PbGeGa2F10 (C2)

This crystal was built from SnGaF5 (C2/c) by replacing Sn by Pb, then replacing 50% of the Pb by Ge in an ordered pattern.

GPAW relaxed the cell in PBEsol, with GPAW's PBE PAW data sets, plane waves to 600 eV, Gaussian smearing of 0.02 eV. That geometry also served for the hybrid HSE06 (VASP). A copy was also relaxed with the machine-learned potential SevenNet-0.

Computing times, on virtual CPUs of a shared Intel Xeon server
Method | k-points | One run
PBEsol (GPAW) | 5×5×3 | 2.4 min on 2 CPUs
HLE17 (VASP) | 5×5×3 | not given
DD-RSH-CAM (VASP) | 3×3×2 | not given
HSE06 (VASP) | 3×3×2 | not given
SevenNet-0 | n/a | under 1 s on 1 CPU
One run is the wall time to compute the 14-atom cell from scratch, at fixed geometry with those k-points, plus any analysis of its bands, orbitals and charges, which differs between methods. One run of DD-RSH-CAM (VASP) leaves out the run for its permittivity. Semilocal runs correct the energies, forces and stresses of HSE06 (VASP) for a coarse k-mesh, and a single run's time leaves them out.

Spin-orbit coupling is left out of the properties listed below, though the crystal holds Pb. The HSE06 k-mesh is coarse, which can put its gap about 0.05 eV off.

data_PbGeGa2F10
_symmetry_space_group_name_H-M 'C2'
_symmetry_Int_Tables_number 5
_cell_length_a 8.632
_cell_length_b 6.735
_cell_length_c 7.637
_cell_angle_alpha 90
_cell_angle_beta 111.28
_cell_angle_gamma 90
loop_
_atom_site_label
_atom_site_fract_x
_atom_site_fract_y
_atom_site_fract_z
F1 0 0.0692 0
F2 0 0.9339 0.5
F3 0.0308 0.2802 0.3034
F4 0.4593 0.2186 0.1705
F5 0.2606 0.5338 0.1625
F6 0.2786 0.4423 0.6649
Ga1 0.0059 0.0043 0.7553
Ge1 0 0.5088 0
Pb1 0 0.5297 0.5

Method | Band gap (eV) | Formation energy (eV/atom) | Volume per atom (Å³) | Harmonic-mean electron mass (m_e)
PBEsol | 3.74 | −2.409 | 14.78 | 0.614
HSE06 | 5.26 | n/a | n/a | 0.601
SevenNet-0 | n/a | −2.408 | 15.46 | n/a

In PBEsol the gap is indirect; the valence edge is mainly F p and Ge s; the conduction edge is mainly Ga s and F p. The hybrid DD-RSH-CAM in the program VASP disagrees on the band gap, giving 7.40 eV. r2SCAN in the program VASP has no result, as it relaxes the crystal to another structure.

At 0 K, PBEsol finds it unstable, with imaginary vibration at the zone centre (down to 39i cm⁻¹).